Mo3Ni2Si10 (I4/mmm)

Mo3Ni2Si10 was modelled from Co3Ni2Si10 (I4/mmm; itself made from CoSi2 by substitution) by replacing Co by Mo.

We optimised the atoms and lattice with plane-wave PBE in VASP, keeping the symmetry. For comparison we relaxed it with the machine-learned potential PET-OMat-S and LAK (VASP).

Computing times, on virtual CPUs of a shared server
Method | k-points | One run
PBE (VASP) | 8×8×8 | 2.4 min on 8 CPUs
LAK (VASP) | 8×8×8 | 6.6 min on 16 CPUs
PET-OMat-S | n/a | under 1 s on 1 CPU
One run is the wall time to compute the 15-atom cell from scratch, at fixed geometry with those k-points, plus any analysis of its bands, orbitals and charges, which differs between methods.

The cell's proportions changed by 38% as it relaxed. The density of states is a broadened average over interpolated bands, and can be 20% or more from the value at the Fermi level itself. The properties listed below are for a state with no moment on Ni.

Property | Method and value
Formation energy (eV/atom) | PBE gives −0.199, PET-OMat-S gives −0.214
Volume per atom (Å³) | PBE gives 14.66, PET-OMat-S gives 14.65, LAK gives 14.65
Bulk modulus (GPa) | PET-OMat-S gives 162
Density of states within 0.4 eV of E_F (states/eV per atom) | PBE gives 0.39, LAK gives 0.34

It has no band gap in PBE, and the states at the Fermi level are mainly Mo d.

At 0 K, PET-OMat-S finds no imaginary vibration in a supercell of 60 atoms.

The crystal is tetragonal (I4/mmm). Its primitive cell in fractional coordinates:
a, b, c = 3.559, 3.559, 17.546 Å; α, β, γ = 95.82°, 84.18°, 90°
Si 0.446 0.054 0.1081
Si 0.554 0.946 0.8919
Si 0.8583 0.6417 0.2833
Si 0.946 0.554 0.1081
Si 0.25 0.25 0.5
Si 0.3583 0.1417 0.2833
Si 0.6417 0.8583 0.7167
Si 0.75 0.75 0.5
Si 0.054 0.446 0.8919
Si 0.1417 0.3583 0.7167
Mo 0 0 0
Mo 0.8044 0.1956 0.3913
Mo 0.1956 0.8044 0.6087
Ni 0.5979 0.4021 0.8042
Ni 0.4021 0.5979 0.1958